Sc6PtS2 (P-62m)

Sc6PtS2 was modelled from Sc6PtTe2 (P-62m) by replacing Te by S.

Method
Our DFT code relaxed the cell in r2SCAN, with our DFT code's soft PAW datasets, plane waves to 500 eV, Gaussian smearing of 0.1 eV. That geometry also served for the hybrid HSE06 (our DFT code) and the hybrid HISS+SOC (our DFT code). A copy was also relaxed with PBEsol (our DFT code).

Computing times, on virtual CPUs of a shared AMD EPYC server
Method | k-points | One run
r2SCAN (our DFT code) | 5×5×8 | 44 s on 1 CPU
r2SCAN (GPAW) | 5×5×8 | not given
PBEsol (our DFT code) | 5×5×8 | 22 s on 1 CPU
SCAN+rVV10 (VASP) | 5×5×8 | not given
r2SCAN+SOC (our DFT code) | 5×5×8 | 1.8 min on 1 CPU
HSE06 (our DFT code) | 5×5×8 | 65 s on 4 CPUs
HISS+SOC (our DFT code) | 5×5×8 | 3.2 min on 16 CPUs
One run is the wall time to compute the 9-atom cell from scratch, at fixed geometry with those k-points, plus any analysis of its bands, orbitals and charges, which differs between methods.

The formation energy's elemental references include the S8 molecule. HSE06 tends to make a metal's bands too wide and its moments too large, so a GGA is often nearer to measurement. HISS+SOC tends to make a metal's bands too wide and its moments too large, so a GGA is often nearer to measurement. HISS is a doubly range-separated hybrid on PBE, with exact exchange only at middle range. The density of states is a broadened average over interpolated bands, and can be 20% or more from the value at the Fermi level itself.

Properties
Property | Method and value
Formation energy (eV/atom) | r2SCAN gives −1.126, PBEsol gives −1.078
Volume per atom (Å³) | r2SCAN gives 19.04, PBEsol gives 18.37
Bulk modulus (GPa) | PBEsol gives 92
Density of states at E_F (states/eV per atom) | r2SCAN gives 1.04, HSE06 gives 0.72, PBEsol gives 1.12, HISS+SOC gives 0.64
Shear modulus (GPa) | PBEsol gives 41
Debye temperature from elasticity (K) | PBEsol gives 349
Highest phonon at Γ (cm⁻¹) | PBEsol gives 292

It has no band gap in r2SCAN, and the states at the Fermi level are mainly Sc d. It has none in HSE06 or HISS+SOC either.

Stability
At 0 K, PBEsol finds no imaginary vibration at the zone centre.

Structure
data_Sc6PtS2
_symmetry_space_group_name_H-M 'P-62m'
_symmetry_Int_Tables_number 189
_cell_length_a 7.331
_cell_length_b 7.331
_cell_length_c 3.682
_cell_angle_alpha 90
_cell_angle_beta 90
_cell_angle_gamma 120
loop_
_atom_site_label
_atom_site_fract_x
_atom_site_fract_y
_atom_site_fract_z
Sc1 0 0.5971 0
Sc2 0 0.2633 0.5
S1 0.3333 0.6667 0.5
Pt1 0 0 0